Relaxed structures: NaLaZr2O6

The crystal structure of NaLaZr2O6 was changed from I-42m to Fm-3m or Imm2. The composition was held, and the atoms and the lattice relaxed within each structure's symmetry.

NaLaZr2O6 (Imm2), relaxed in PBE (VASP):
{"group": "Imm2", "cell": {"a": 5.85, "b": 8.147, "c": 5.777}, "sites": [["La", "2b", 0, 0.5, 0.4783], ["Na", "2a", 0, 0, 0.5116], ["O", "2a", 0, 0, 0.0907], ["O", "2b", 0, 0.5, 0.8878], ["O", "8e", 0.2404, 0.3055, 0.2592], ["Zr", "4d", 0, 0.2476, 0.9975]]}
